Relaxed structures: TaNbC2

The amount of O in TaNbC2 was varied, by putting it in place of one C atom (next to 4 Nb and 1 Ta) in cells of 32 and 8 atoms. In each cell the atoms and the lattice relaxed.

O substituting for C (next to 4 Nb and 1 Ta) in TaNbC2 (P-3m1), 6.25% O, relaxed in r2SCAN (VASP):
{"group": "P3m1", "cell": {"a": 7.392, "c": 8.857}, "sites": [["C", "1a", 0, 0, 0.7209], ["C", "1b", "1/3", "2/3", 0.4726], ["C", "1b", "1/3", "2/3", 0.9697], ["C", "3d", 0.3293, 0.1647, 0.4719], ["C", "3d", 0.3295, 0.1648, 0.9703], ["C", "3d", 0.501, 0.002, 0.7201], ["C", "3d", 0.5039, 0.0079, 0.2222], ["Nb", "1a", 0, 0, 0.9596], ["Nb", "1b", "1/3", "2/3", 0.221], ["Nb", "3d", 0.3349, 0.1674, 0.2204], ["Nb", "3d", 0.5002, 0.0004, 0.9726], ["O", "1a", 0, 0, 0.224], ["Ta", "1a", 0, 0, 0.4836], ["Ta", "1b", "1/3", "2/3", 0.7213], ["Ta", "3d", 0.3356, 0.1678, 0.7218], ["Ta", "3d", 0.5003, 0.0007, 0.4699]]}

O substituting for C (next to 4 Nb and 1 Ta) in TaNbC2 (P-3m1), 6.25% O, relaxed in PBEsol (VASP):
{"group": "P3m1", "cell": {"a": 7.356, "c": 8.791}, "sites": [["C", "1a", 0, 0, 0.7212], ["C", "1b", "1/3", "2/3", 0.4721], ["C", "1b", "1/3", "2/3", 0.9702], ["C", "3d", 0.3303, 0.1651, 0.4717], ["C", "3d", 0.3305, 0.1653, 0.9705], ["C", "3d", 0.5008, 0.0016, 0.7204], ["C", "3d", 0.5037, 0.0075, 0.2218], ["Nb", "1a", 0, 0, 0.9621], ["Nb", "1b", "1/3", "2/3", 0.221], ["Nb", "3d", 0.3335, 0.1667, 0.2205], ["Nb", "3d", 0.5002, 0.0004, 0.9721], ["O", "1a", 0, 0, 0.2235], ["Ta", "1a", 0, 0, 0.4813], ["Ta", "1b", "1/3", "2/3", 0.7213], ["Ta", "3d", 0.3349, 0.1674, 0.7217], ["Ta", "3d", 0.5003, 0.0007, 0.4703]]}

O substituting for C (next to 4 Nb and 1 Ta) in TaNbC2 (P-3m1), 25% O, relaxed in r2SCAN (VASP):
8
Lattice="1.8483 -3.2014 0 1.8483 3.2014 0 0 0 8.8058" pbc="T T T"
Nb 1.848 1.067 1.902
O 1.848 -1.067 1.989
Ta 1.848 -1.067 4.194
C 1.848 1.067 4.153
C 1.848 -1.067 6.349
Ta 1.848 1.067 6.356
Nb 1.848 -1.067 8.529
C 1.848 1.067 8.532

O substituting for C (next to 4 Nb and 1 Ta) in TaNbC2 (P-3m1), 25% O, relaxed in PBEsol (VASP):
8
Lattice="1.839 -3.1853 0 1.839 3.1853 0 0 0 8.7407" pbc="T T T"
Nb 1.839 1.062 1.907
O 1.839 -1.062 1.96
C 1.839 1.062 4.122
Ta 1.839 -1.062 4.152
C 1.839 -1.062 6.303
Ta 1.839 1.062 6.307
Nb 1.839 -1.062 8.469
C 1.839 1.062 8.474
